Monoclinic Y2ScAg3O6 from first principles

Y2ScAg3O6 was built from ScCuO2 (R-3m) by replacing 66.7% of the Sc by Y in an ordered pattern, then replacing Cu by Ag.

Method
r2SCAN: meta-GGA DFT (our DFT code), gave the structure
HSE06: hybrid DFT (our DFT code), at the r2SCAN geometry
PBEsol: plane-wave DFT (our DFT code), relaxed for itself

Computing times, on virtual CPUs of a shared AMD EPYC server
Method | k-points | One run
r2SCAN (our DFT code) | 5×5×4 | 62 s on 1 CPU
PBEsol (our DFT code) | 5×5×4 | 36 s on 1 CPU
r2SCAN+D3(BJ) (our DFT code) | 5×5×4 | 42 s on 2 CPUs
HSE06 (our DFT code) | 3×3×3 | 51 s on 1 CPU
DD-r2SCANH (VASP) | 3×3×3 | not given
One run is the wall time to compute the 12-atom cell from scratch, at fixed geometry with those k-points, plus any analysis of its bands, orbitals and charges, which differs between methods. One run of DD-r2SCANH (VASP) leaves out the run for its permittivity.

Properties
Property | r2SCAN | HSE06 | PBEsol
Band gap (eV) | 2.74 | 3.72 | 2.42
Formation energy (eV/atom) | −2.485 | n/a | −2.302
Volume per atom (Å³) | 15.54 | n/a | 15.24
Mean static permittivity | 10.8 | n/a | 11.7
Bulk modulus (GPa) | n/a | n/a | 123
Harmonic-mean electron mass (m_e) | 0.610 | n/a | 0.601

In r2SCAN the valence edge is mainly Ag d and O p.

Stability
At 0 K, r2SCAN finds no imaginary vibration at the zone centre.

Structure
The crystal is monoclinic (C2/m). Its primitive cell in fractional coordinates:
a, b, c = 5.893, 5.891, 6.506 Å; α, β, γ = 107.55°, 81.33°, 119.99°
O 0.9828 0.889 0.6673
O 0.3505 0.5728 0.6673
O 0.6667 0.2058 0.6676
O 0.3505 0.7777 0.3327
O 0.6667 0.4609 0.3324
O 0.9828 0.0939 0.3327
Y 0.0002 0.5001 0.5
Y 0.3332 0.1666 0.5
Sc 0.6667 0.8333 0.5
Ag 0.9803 0.9901 0
Ag 0.3531 0.6765 0
Ag 0.6667 0.3333 0

Y has 6 O at 2.27 Å; Sc has 6 O at 2.13 to 2.14 Å.